Relaxed structures: TiSiC2

A uniaxial stress strained TiSiC2 along [11-20]. Positive strain is tensile. Indices refer to the conventional cell of the ordered crystal (R3m). The atoms and the rest of the lattice relaxed, so that the only stress is the imposed one.

TiSiC2 (R3m), -0.8% uniaxial strain along [11-20], relaxed in PBEsol:
{"group": "Cm", "cell": {"a": 5.501, "b": 3.143, "c": 5.651, "beta": 109.16}, "sites": [["C", "2a", 0.006, 0, 0.0163], ["C", "2a", 0.4935, 0, 0.4806], ["Si", "2a", 0.3751, 0, 0.1246], ["Ti", "2a", 0.3755, 0.5, 0.6285]]}

TiSiC2 (R3m), +0.8% uniaxial strain along [11-20], relaxed in PBEsol:
{"group": "Cm", "cell": {"a": 5.476, "b": 3.194, "c": 5.619, "beta": 108.76}, "sites": [["C", "2a", 0.006, 0.5, 0.5184], ["C", "2a", 0.4952, 0.5, 0.9837], ["Si", "2a", 0.1255, 0.5, 0.8755], ["Ti", "2a", 0.1233, 0, 0.3723]]}

TiSiC2 (R3m), +1.6% uniaxial strain along [11-20], relaxed in PBEsol:
{"group": "Cm", "cell": {"a": 5.463, "b": 3.219, "c": 5.603, "beta": 108.55}, "sites": [["C", "2a", 0.0041, 0, 0.0163], ["C", "2a", 0.4942, 0, 0.4821], ["Si", "2a", 0.3742, 0, 0.1244], ["Ti", "2a", 0.3774, 0.5, 0.6273]]}

TiSiC2 (R3m), +1.6% uniaxial strain along [11-20], other dimensions held, relaxed in PBEsol:
{"group": "Cm", "cell": {"a": 5.488, "b": 3.219, "c": 5.634, "beta": 108.95}, "sites": [["C", "2a", 0.0055, 0.5, 0.5179], ["C", "2a", 0.4964, 0.5, 0.9838], ["Si", "2a", 0.1259, 0.5, 0.8754], ["Ti", "2a", 0.1222, 0, 0.3728]]}
